Tetragonal NbTaW2 from first principles

This crystal was modelled from TiTaW2 (P4/mmm; itself made from W by substitution) by replacing Ti by Nb.

How was it computed?
We optimised the atoms and lattice with plane-wave PBEsol in VASP, keeping the symmetry. For comparison we relaxed it with the machine-learned potential SevenNet-0.

Computing times, on virtual CPUs of a shared server
Method | k-points | One run
PBEsol (VASP) | 9×9×13 | 70 s on 1 CPU
MS2 (VASP) | 9×9×13 | 91 s on 1 CPU
SevenNet-0 | n/a | under 1 s on 1 CPU
One run is the wall time to compute the 4-atom cell from scratch, at fixed geometry with those k-points, plus any analysis of its bands, orbitals and charges, which differs between methods.

The plasma energy is the unscreened one, from the bands' slopes on the Fermi surface, which was sampled on a fine grid of its own, and not on the k-mesh. It is not the plasmon's energy, which is shifted by transitions between bands. Among metals that have been measured, Drude fits to optical data mostly come within 10% of such values for simple and noble metals. They are up to about 40% lower for transition metals and their compounds, and lower still for strongly correlated ones. The mean over directions is a root mean square. Spin-orbit coupling can matter with Ta and W: in tests on metals with 5d elements, it lowered the plasma energy by 5% typically and 17% at most. The product ρλ of resistivity and mean free path follows from the Fermi surface alone, which was sampled on a fine grid of its own, and not on the k-mesh. It assumes one mean free path λ for all electrons, and gives neither ρ nor λ by itself. The smaller it is, the less resistivity a thin film's or wire's surfaces add. As a guide to real films it is rough: among metals that have been measured, fits to resistivity against thickness match it for some, and are larger for most, at times tenfold. The mean over directions is a harmonic one. Spin-orbit coupling can matter with Ta and W: in tests on W and Pt, it raised ρλ by 10 to 25%.

What does the calculation predict?
Property | Method and value
Formation energy (eV/atom) | PBEsol gives −0.075, SevenNet-0 gives −0.170
Volume per atom (Å³) | PBEsol gives 16.50, SevenNet-0 gives 17.08
Drude plasma energy (mean over directions), in eV | PBEsol gives 8.19
Resistivity times mean free path, ρλ (mean over directions), in 10⁻¹⁶ Ω m² | PBEsol gives 6.64

It has no band gap in PBEsol.

What is known of its stability?
At 0 K, PBEsol finds no imaginary vibration at the zone centre.

Where are the atoms?
The crystal is tetragonal (P4/mmm). Its primitive cell in POSCAR format:
NbTaW2
1.0
4.5384 0 0
0 4.5384 0
0 0 3.2037
Nb Ta W
1 1 2
Direct
0 0 0
0.5 0.5 0
0 0.5 0.5
0.5 0 0.5